Relaxed structures: In4GaBAs6

In In4GaBAs6, every As atom was replaced by P or Sb. Each began in the structure of In4GaBAs6, and the atoms and the lattice relaxed within its symmetry.

In4GaBAs6 (C222), relaxed in PBEsol:
{"group": "C222", "cell": {"a": 5.758, "b": 17.601, "c": 5.767}, "sites": [["As", "4k", 0.25, 0.25, 0.2625], ["As", "8l", 0.2238, 0.0665, 0.7809], ["B", "2a", 0, 0, 0], ["Ga", "2c", 0, 0.5, 0.5], ["In", "4g", 0, 0.3387, 0], ["In", "4h", 0, 0.1558, 0.5]]}

In4GaBP6 (C222), relaxed in PBEsol:
{"group": "C222", "cell": {"a": 5.535, "b": 16.974, "c": 5.541}, "sites": [["B", "2a", 0, 0, 0], ["Ga", "2c", 0, 0.5, 0.5], ["In", "4g", 0, 0.3395, 0], ["In", "4h", 0, 0.1557, 0.5], ["P", "4k", 0.25, 0.25, 0.2614], ["P", "8l", 0.222, 0.0655, 0.7819]]}

In4GaBSb6 (C222), relaxed in PBEsol:
{"group": "C222", "cell": {"a": 6.204, "b": 18.869, "c": 6.216}, "sites": [["B", "2a", 0, 0, 0], ["Ga", "2c", 0, 0.5, 0.5], ["In", "4g", 0, 0.3377, 0], ["In", "4h", 0, 0.1562, 0.5], ["Sb", "4k", 0.25, 0.25, 0.2634], ["Sb", "8l", 0.226, 0.0681, 0.7792]]}

In4GaBP6 (C222), held on the lattice of In4GaBAs6, relaxed in r2SCAN:
{"group": "C222", "cell": {"a": 5.778, "b": 17.693, "c": 5.785}, "sites": [["B", "2a", 0, 0, 0], ["Ga", "2c", 0, 0.5, 0.5], ["In", "4g", 0, 0.3398, 0], ["In", "4h", 0, 0.1571, 0.5], ["P", "4k", 0.25, 0.25, 0.2593], ["P", "8l", 0.2208, 0.0667, 0.7809]]}

In4GaBP6 (C222), held on the lattice of In4GaBAs6, relaxed in PBEsol:
{"group": "C222", "cell": {"a": 5.758, "b": 17.602, "c": 5.767}, "sites": [["B", "2a", 0, 0, 0], ["Ga", "2c", 0, 0.5, 0.5], ["In", "4g", 0, 0.3399, 0], ["In", "4h", 0, 0.1567, 0.5], ["P", "4k", 0.25, 0.25, 0.2599], ["P", "8l", 0.2193, 0.0663, 0.7826]]}
